CsKH6HfO6 (R3)

This crystal was derived from K2H6SnO6 (R-3) by replacing 50% of the K by Cs in an ordered pattern, then replacing Sn by Hf.

The geometry is from r2SCAN (VASP, 520 eV cutoff) under symmetry constraints. Single-point runs followed with the hybrid HSE06@PBE (GPAW). Values from PBE (Quantum ESPRESSO) follow a separate relaxation.

Computing times, on virtual CPUs of a shared server
Method | k-points | One run
r2SCAN (VASP) | 4×4×4 | not given
r2SCAN (GPAW) | 4×4×4 | 3.8 min on 4 CPUs
PBE (Quantum ESPRESSO) | 4×4×4 | not given
SCAN (GPAW) | 4×4×4 | 3.1 min on 4 CPUs
HSE06@PBE (GPAW) | 3×3×3 | 95 s on 4 CPUs
One run is the wall time to compute the 15-atom cell from scratch, at fixed geometry with those k-points, plus any analysis of its bands, orbitals and charges, which differs between methods.

The crystal is trigonal (R3). Its primitive cell in fractional coordinates:
a, b, c = 5.802, 5.802, 5.802 Å; α, β, γ = 73.61°, 73.61°, 73.61°
H 0.8153 0.3769 0.2304
H 0.3769 0.2304 0.8153
H 0.2304 0.8153 0.3769
H 0.1893 0.6125 0.7723
H 0.6125 0.7723 0.1893
H 0.7723 0.1893 0.6125
O 0.8218 0.2001 0.2692
O 0.2001 0.2692 0.8218
O 0.2692 0.8218 0.2001
O 0.1882 0.7884 0.7343
O 0.7884 0.7343 0.1882
O 0.7343 0.1882 0.7884
Cs 0.2995 0.2995 0.2995
K 0.7035 0.7035 0.7035
Hf 0.9984 0.9984 0.9984

Hf has 6 O at 2.08 to 2.09 Å.

Band gap (eV): r2SCAN gives 5.52, HSE06@PBE gives 6.61, PBE gives 4.67
Formation energy (eV/atom): r2SCAN gives −1.816, PBE gives −1.660
Volume per atom (Å³): r2SCAN gives 11.69, PBE gives 12.28
Harmonic-mean electron mass (m_e): r2SCAN gives 0.458, PBE gives 0.460

In r2SCAN the gap is indirect; the valence edge is mainly O p.

At 0 K, the machine-learned potential SevenNet-0 finds no imaginary vibration at the zone centre.